Relaxed structures: MgS

Films of MgS with (10-10) faces were cut to different thicknesses. Each has the bulk's composition, and bare surfaces. The in-plane lattice was held at the bulk's, and all atoms relaxed.

MgS (P63mc), relaxed in LAK (VASP):
{"group": "P6_3mc", "cell": {"a": 4.02, "c": 6.476}, "sites": [["Mg", "2b", "1/3", "2/3", 0.0021], ["S", "2b", "1/3", "2/3", 0.6229]]}

The (10-10) surface of MgS (P63mc), 3.5 Å film, relaxed in r2SCAN (VASP):
4
Lattice="4.0219 0 0 0 6.446 0 0 0 14.162" pbc="T T F"
S 2.011 2.286 6.309
Mg 0 3.354 6.911
Mg 2.011 0.131 7.251
S 0 5.509 7.853

The (10-10) surface of MgS (P63mc), 3.5 Å film, relaxed in PBEsol (VASP):
4
Lattice="4.0261 0 0 0 6.4188 0 0 0 14.162" pbc="T T F"
S 2.013 2.278 6.274
Mg 0 3.338 6.916
Mg 2.013 0.129 7.246
S 0 5.488 7.888

The (10-10) surface of MgS (P63mc), 3.5 Å film, relaxed in LDA (GPAW):
4
Lattice="3.9825 0 0 0 6.3565 0 0 0 14.162" pbc="T T F"
S 1.991 2.256 6.279
Mg 0 3.306 6.92
Mg 1.991 0.128 7.242
S 0 5.434 7.883

The (10-10) surface of MgS (P63mc), 3.5 Å film, relaxed in LAK (VASP):
4
Lattice="4.0198 0 0 0 6.4764 0 0 0 14.162" pbc="T T F"
S 2.01 2.294 6.34
Mg 0 3.373 6.906
Mg 2.01 0.134 7.256
S 0 5.532 7.822

The (10-10) surface of MgS (P63mc), 7.0 Å film, relaxed in r2SCAN (VASP):
8
Lattice="4.0219 0 0 0 6.446 0 0 0 17.648" pbc="T T F"
S 2.011 2.415 6.353
Mg 2.011 0.194 7.044
Mg 0 3.106 7.452
S 0 5.566 7.775
S 0 2.343 9.873
Mg 0 6.329 10.196
Mg 2.011 3.417 10.604
S 2.011 5.638 11.295

The (10-10) surface of MgS (P63mc), 7.0 Å film, relaxed in PBEsol (VASP):
8
Lattice="4.0261 0 0 0 6.4188 0 0 0 17.648" pbc="T T F"
S 2.013 2.407 6.315
Mg 2.013 0.212 7.101
Mg 0 3.081 7.428
S 0 5.533 7.808
S 0 2.323 9.84
Mg 0 6.291 10.22
Mg 2.013 3.421 10.547
S 2.013 5.617 11.333

The (10-10) surface of MgS (P63mc), 7.0 Å film, relaxed in LDA (GPAW):
8
Lattice="3.9825 0 0 0 6.3565 0 0 0 17.648" pbc="T T F"
S 1.991 2.39 6.344
Mg 1.991 0.198 7.081
Mg 0 3.054 7.453
S 0 5.481 7.81
S 0 2.303 9.838
Mg 0 6.232 10.195
Mg 1.991 3.376 10.567
S 1.991 5.568 11.304

The (10-10) surface of MgS (P63mc), 7.0 Å film, relaxed in LAK (VASP):
8
Lattice="4.0198 0 0 0 6.4764 0 0 0 17.648" pbc="T T F"
S 2.01 2.423 6.393
Mg 2.01 0.174 6.984
Mg 0 3.136 7.472
S 0 5.6 7.743
S 0 2.362 9.905
Mg 0 6.375 10.176
Mg 2.01 3.412 10.664
S 2.01 5.661 11.255

The (10-10) surface of MgS (P63mc), 10.5 Å film, relaxed in r2SCAN (VASP):
12
Lattice="4.0219 0 0 0 6.446 0 0 0 21.1341" pbc="T T F"
S 2.011 2.471 6.378
Mg 2.011 0.231 6.979
Mg 0 3.123 7.524
S 0 5.605 7.728
S 0 2.359 9.917
Mg 0 6.355 10.088
Mg 2.011 3.132 11.046
S 2.011 5.582 11.217
S 2.011 2.382 13.407
Mg 2.011 6.346 13.61
Mg 0 3.454 14.155
S 0 5.694 14.756

The (10-10) surface of MgS (P63mc), 10.5 Å film, relaxed in PBEsol (VASP):
12
Lattice="4.0261 0 0 0 6.4188 0 0 0 21.1341" pbc="T T F"
S 2.013 2.476 6.347
Mg 2.013 0.25 7.014
Mg 0 3.103 7.51
S 0 5.579 7.743
S 0 2.34 9.899
Mg 0 6.31 10.103
Mg 2.013 3.101 11.032
S 2.013 5.549 11.236
S 2.013 2.37 13.391
Mg 2.013 6.312 13.624
Mg 0 3.46 14.12
S 0 5.686 14.787

The (10-10) surface of MgS (P63mc), 10.5 Å film, relaxed in LDA (GPAW):
12
Lattice="3.9825 0 0 0 6.3565 0 0 0 21.1341" pbc="T T F"
S 1.991 2.453 6.391
Mg 1.991 0.235 7.02
Mg 0 3.073 7.546
S 0 5.523 7.766
S 0 2.324 9.909
Mg 0 6.257 10.101
Mg 1.991 3.078 11.033
S 1.991 5.502 11.225
S 1.991 2.345 13.368
Mg 1.991 6.251 13.588
Mg 0 3.413 14.114
S 0 5.631 14.743

The (10-10) surface of MgS (P63mc), 10.5 Å film, relaxed in LAK (VASP):
12
Lattice="4.0198 0 0 0 6.4764 0 0 0 21.1341" pbc="T T F"
S 2.01 2.466 6.404
Mg 2.01 0.209 6.934
Mg 0 3.147 7.531
S 0 5.633 7.711
S 0 2.381 9.929
Mg 0 6.403 10.077
Mg 2.01 3.165 11.057
S 2.01 5.619 11.205
S 2.01 2.395 13.423
Mg 2.01 6.385 13.603
Mg 0 3.447 14.2
S 0 5.704 14.73

The (10-10) surface of MgS (P63mc), 13.9 Å film, relaxed in r2SCAN (VASP):
16
Lattice="4.0219 0 0 0 6.446 0 0 0 24.6201" pbc="T T F"
S 2.011 2.495 6.389
Mg 2.011 0.25 6.964
Mg 0 3.139 7.543
S 0 5.625 7.713
S 0 2.384 9.936
Mg 0 6.385 10.063
Mg 2.011 3.135 11.098
S 2.011 5.594 11.188
S 2.011 2.371 13.432
Mg 2.011 6.358 13.522
Mg 0 3.162 14.557
S 0 5.607 14.685
S 0 2.402 16.907
Mg 0 6.361 17.077
Mg 2.011 3.473 17.657
S 2.011 5.718 18.231

The (10-10) surface of MgS (P63mc), 13.9 Å film, relaxed in PBEsol (VASP):
16
Lattice="4.0261 0 0 0 6.4188 0 0 0 24.6201" pbc="T T F"
S 2.013 2.505 6.359
Mg 2.013 0.27 6.99
Mg 0 3.119 7.531
S 0 5.602 7.721
S 0 2.371 9.921
Mg 0 6.345 10.071
Mg 2.013 3.108 11.088
S 2.013 5.565 11.196
S 2.013 2.355 13.424
Mg 2.013 6.317 13.532
Mg 0 3.136 14.55
S 0 5.58 14.699
S 0 2.393 16.899
Mg 0 6.329 17.089
Mg 2.013 3.479 17.63
S 2.013 5.714 18.261

The (10-10) surface of MgS (P63mc), 13.9 Å film, relaxed in LDA (GPAW):
16
Lattice="3.9825 0 0 0 6.3565 0 0 0 24.6201" pbc="T T F"
S 1.991 2.479 6.418
Mg 1.991 0.254 7.016
Mg 0 3.088 7.582
S 0 5.544 7.763
S 0 2.352 9.946
Mg 0 6.289 10.088
Mg 1.991 3.083 11.103
S 1.991 5.515 11.206
S 1.991 2.337 13.415
Mg 1.991 6.261 13.517
Mg 0 3.11 14.532
S 0 5.53 14.674
S 0 2.366 16.857
Mg 0 6.267 17.038
Mg 1.991 3.432 17.604
S 1.991 5.657 18.202

The (10-10) surface of MgS (P63mc), 13.9 Å film, relaxed in LAK (VASP):
16
Lattice="4.0198 0 0 0 6.4764 0 0 0 24.6201" pbc="T T F"
S 2.01 2.485 6.419
Mg 2.01 0.225 6.925
Mg 0 3.156 7.554
S 0 5.647 7.702
S 0 2.402 9.95
Mg 0 6.428 10.054
Mg 2.01 3.169 11.106
S 2.01 5.632 11.179
S 2.01 2.394 13.441
Mg 2.01 6.408 13.514
Mg 0 3.19 14.566
S 0 5.64 14.671
S 0 2.409 16.918
Mg 0 6.394 17.067
Mg 2.01 3.463 17.695
S 2.01 5.723 18.201
